Relaxed structures: CaH2O2

One point defect at a time was put into CaH2O2: H vacancy; O vacancy; O interstitial. The perfect cell has 45 atoms. Its lattice was held, and the atoms relaxed.

A neutral H vacancy in CaH2O2 (P-3m1), 45-atom cell, spin-polarized, relaxed in r2SCAN+D3(BJ):
{"group": "R3m", "cell": {"a": 10.701, "c": 14.298}, "sites": [["Ca", "9b", 0.1066, 0.5533, 0.5442], ["Ca", "9b", 0.1106, 0.5553, 0.8783], ["Ca", "9b", 0.1109, 0.2217, 0.5438], ["H", "3a", 0, 0, 0.0644], ["H", "3a", 0, 0, 0.3961], ["H", "9b", 0.2007, 0.1003, 0.6908], ["H", "9b", 0.2185, 0.1092, 0.023], ["H", "9b", 0.2215, 0.4429, 0.0252], ["H", "18c", 0.0057, 0.3345, 0.3973], ["O", "3a", 0, 0, 0.1317], ["O", "3a", 0, 0, 0.4634], ["O", "3a", 0, 0, 0.7989], ["O", "9b", 0.2202, 0.1101, 0.9556], ["O", "9b", 0.2211, 0.1106, 0.2912], ["O", "9b", 0.2221, 0.4442, 0.2916], ["O", "18c", 0.0005, 0.3348, 0.7978]]}

A neutral H vacancy in CaH2O2 (P-3m1), 45-atom cell, spin-polarized, relaxed in rVV10:
{"group": "R3m", "cell": {"a": 10.799, "c": 14.408}, "sites": [["Ca", "9b", 0.1073, 0.5537, 0.8996], ["Ca", "9b", 0.1104, 0.5552, 0.2347], ["Ca", "9b", 0.1108, 0.2217, 0.9], ["H", "3a", 0, 0, 0.4205], ["H", "3a", 0, 0, 0.7522], ["H", "9b", 0.1978, 0.0989, 0.0474], ["H", "9b", 0.2175, 0.1088, 0.3793], ["H", "9b", 0.2209, 0.4419, 0.3814], ["H", "18c", 0.0061, 0.3343, 0.7533], ["O", "3a", 0, 0, 0.1549], ["O", "3a", 0, 0, 0.4881], ["O", "3a", 0, 0, 0.8198], ["O", "9b", 0.2204, 0.1102, 0.3116], ["O", "9b", 0.2214, 0.1107, 0.6471], ["O", "9b", 0.222, 0.111, 0.9816], ["O", "18c", 0.0003, 0.335, 0.154]]}

A neutral O vacancy in CaH2O2 (P-3m1), 45-atom cell, relaxed in r2SCAN+D3(BJ):
{"group": "R3m", "cell": {"a": 10.701, "c": 14.298}, "sites": [["Ca", "9b", 0.1082, 0.5541, 0.5456], ["Ca", "9b", 0.1104, 0.5552, 0.8765], ["Ca", "9b", 0.111, 0.2219, 0.5409], ["H", "3a", 0, 0, 0.0634], ["H", "3a", 0, 0, 0.3929], ["H", "3a", 0, 0, 0.796], ["H", "9b", 0.191, 0.0955, 0.6863], ["H", "9b", 0.2216, 0.4432, 0.0238], ["H", "9b", 0.2216, 0.4433, 0.6893], ["H", "18c", 0.0097, 0.3384, 0.3963], ["O", "3a", 0, 0, 0.1307], ["O", "3a", 0, 0, 0.4602], ["O", "9b", 0.2215, 0.1108, 0.2898], ["O", "9b", 0.2221, 0.111, 0.9553], ["O", "9b", 0.2222, 0.1111, 0.622], ["O", "18c", 0.0002, 0.3351, 0.4633]]}

A neutral O vacancy in CaH2O2 (P-3m1), 45-atom cell, relaxed in rVV10:
{"group": "R3m", "cell": {"a": 10.799, "c": 14.408}, "sites": [["Ca", "9b", 0.1084, 0.5542, 0.9014], ["Ca", "9b", 0.1103, 0.5552, 0.2328], ["Ca", "9b", 0.1109, 0.2218, 0.8971], ["H", "3a", 0, 0, 0.1523], ["H", "3a", 0, 0, 0.4194], ["H", "3a", 0, 0, 0.7488], ["H", "9b", 0.1916, 0.0958, 0.0431], ["H", "9b", 0.2215, 0.4431, 0.3802], ["H", "9b", 0.2218, 0.4436, 0.0456], ["H", "18c", 0.0093, 0.3382, 0.7521], ["O", "3a", 0, 0, 0.487], ["O", "3a", 0, 0, 0.8164], ["O", "9b", 0.2218, 0.1109, 0.6459], ["O", "9b", 0.2219, 0.1109, 0.3112], ["O", "9b", 0.222, 0.111, 0.9783], ["O", "18c", 0.0002, 0.335, 0.8195]]}

A neutral O interstitial in CaH2O2 (P-3m1), 45-atom cell, relaxed in r2SCAN+D3(BJ):
46
Lattice="-5.8583 0 -5.1543 -3.3899 5.3506 4.5572 3.3899 5.3506 -4.5572" pbc="T T T"
H -3.756 7.359 -7.161
H -3.98 3.389 -7.037
H -0.612 5.411 -6.986
O -3.774 3.778 -6.158
O -3.753 7.349 -6.199
O -0.715 5.562 -6.04
Ca -2.79 2.006 -4.959
Ca -2.832 5.53 -5.03
Ca 0.271 3.827 -4.843
O -4.918 1.963 -3.985
O -4.927 9.151 -3.977
O -4.986 5.586 -3.935
O -1.829 3.791 -3.796
O -1.883 7.299 -3.786
O 1.249 5.58 -3.615
H -5.375 9.159 -3.122
H -4.982 1.809 -3.036
H -4.717 5.839 -3.044
H -1.844 3.643 -2.845
H -1.91 7.215 -2.828
H 1.305 5.359 -2.679
H -4.171 3.616 -2.45
H -6.495 5.358 -2.457
H -3.997 7.62 -2.377
H -0.966 9.133 -2.272
H -0.832 5.508 -2.168
H -0.626 1.955 -2.085
O -7.106 5.561 -1.731
O -4.166 3.686 -1.491
O -4.049 7.315 -1.463
O -0.97 9.161 -1.31
O -1.028 2.039 -1.211
O -0.987 5.568 -1.219
Ca -6.227 3.729 -0.376
Ca -3.167 5.427 -0.425
Ca -3.137 1.955 -0.257
Ca -0.038 0.216 -0.065
Ca -0.013 7.365 -0.095
Ca -0.048 3.776 0.039
O -5.244 5.518 0.71
O -2.217 3.732 0.921
O -1.85 7.949 1.207
O -2.499 6.66 1.437
H -5.18 5.653 1.66
H -2.327 3.866 1.867
H -2.01 6.29 2.235

A neutral O interstitial in CaH2O2 (P-3m1), 45-atom cell, relaxed in rVV10:
46
Lattice="-5.9123 0 -5.1944 -3.4203 5.3994 4.5917 3.4203 5.3994 -4.5917" pbc="T T T"
H -3.777 7.423 -7.226
H -4.013 3.424 -7.106
H -0.619 5.456 -7.045
O -3.776 7.415 -6.251
O -3.81 3.813 -6.213
O -0.719 5.613 -6.088
Ca -2.854 5.577 -5.073
Ca -2.815 2.023 -4.999
Ca 0.277 3.862 -4.882
O -4.958 1.985 -4.012
O -5.032 5.64 -3.967
O -4.97 9.234 -4.005
O -1.842 3.823 -3.827
O -1.9 7.365 -3.815
O 1.26 5.632 -3.639
H -5.022 1.826 -3.052
H -4.756 5.896 -3.066
H -5.424 9.238 -3.14
H -1.856 3.666 -2.864
H -1.938 7.27 -2.847
H 1.311 5.41 -2.69
H -4.206 3.648 -2.471
H -6.554 5.413 -2.481
H -4.042 7.694 -2.404
H -0.976 9.217 -2.295
H -0.841 5.553 -2.186
H -0.623 1.964 -2.088
O -7.173 5.611 -1.744
O -4.201 3.725 -1.499
O -4.083 7.382 -1.48
O -0.972 9.254 -1.321
O -1.044 2.064 -1.21
O -0.996 5.622 -1.225
Ca -6.282 3.764 -0.378
Ca -3.194 5.481 -0.428
Ca -3.165 1.975 -0.258
Ca -0.039 0.221 -0.057
Ca 0 7.433 -0.112
Ca -0.049 3.812 0.046
O -5.294 5.569 0.713
O -2.235 3.769 0.929
O -1.853 8.011 1.194
O -2.575 6.731 1.467
H -5.236 5.702 1.676
H -2.354 3.894 1.887
H -2.055 6.344 2.252
